Magnetic moments of Rb2B2VO6 (R-3m)

The starting structure is that of K2B2ZrO6 (R-3m), with Zr replaced by V, and K replaced by Rb.

Method
VASP relaxed the atoms and the lattice in PBE+U, with PBE PAW potentials (B, O, V_pv, Rb_sv), a 520 eV cutoff, Gaussian smearing of 0.05 eV, U = 3.25 eV on V d and 6×6×6 k-points along the computed cell's own vectors. r2SCAN was run once at that geometry, with no U, from the same starting spins. The spins are collinear and spin–orbit coupling is left out, so no moment has an orbital part. An atom's moment is the part within a sphere round it, so the atoms' moments needn't add up to the cell's. In a test, such moments on V to Ni lay typically 0.2 to 0.4 μB from measured ordered moments. In a test, a search of spin orders like the one below ended with antiparallel spins for three in four known antiferromagnets, and with parallel ones for seven in eight ferromagnets.

Computing times, on virtual CPUs of a shared Intel Xeon server
Method | k-points | Work | Runs | Total CPU time
PBE+U (VASP) | 6×6×6 | 1 cell of 11 atoms, relaxed | 6 | 91 min
r2SCAN (VASP) | 6×6×6 | 1 cell of 11 atoms, fixed geometry | 1 | 12 min
A total includes any relaxation, mostly from another method's geometry, and further runs for band edges, spin states, other properties or references, whose cells and meshes can differ.

The PBE+U formation energy is against the pure elements, each relaxed by the same method but with no U on V. It includes the fitted corrections of Wang et al. (2021) that the Materials Project uses: −0.687 eV for each O and −1.700 eV for each V. In a test on known compounds, such values lay typically 0.05 eV per atom from measured enthalpies, and over 0.18 in one case of ten. It doesn't show whether the crystal is stable against other compounds.

Structure
The crystal is trigonal (R-3m). Its 11-atom cell in fractional coordinates:
a, b, c = 5.203, 5.203, 6.96 Å; α, β, γ = 90°, 111.95°, 120°
B 0.7803 0.3902 0.1705
B 0.2197 0.6098 0.8295
O 0.9414 0.2397 0.1811
O 0.0586 0.2982 0.8189
O 0.5207 0.7603 0.8189
O 0.0586 0.7603 0.8189
O 0.9414 0.7018 0.1811
O 0.4793 0.2397 0.1811
V 0 0 0
Rb 0.4204 0.2102 0.6306
Rb 0.5796 0.7898 0.3694

Spin moments in μB, in the same order of atoms:
PBE+U: 0.01 0.01 −0.02 −0.02 −0.02 −0.02 −0.02 −0.02 1.05 0.00 0.00
r2SCAN: 0.01 0.01 −0.02 −0.02 −0.02 −0.02 −0.02 −0.02 1.04 0.00 0.00

Results
Property | Method and value
Net spin moment of the 11-atom cell | PBE+U gives 1.00 μB, r2SCAN gives 1.00 μB
Formation energy | PBE+U gives −2.550 eV/atom
Volume | PBE+U gives 13.38 Å³ per atom

In PBE+U the state given has parallel spins, and a gap at the computed k-points. Its spins started with sizes of 3 μB on V. The crystal was first relaxed from a start with parallel spins, and two other patterns of signs were then tried at that geometry. The first state is the one given. The nearest other had antiparallel spins that cancel, and lay within 1 meV per atom of V of it, above or below. So small a difference leaves the true order open. The relaxation kept the symmetry of the atoms and their starting spins. Any distortions of under 0.02 Å were then averaged out.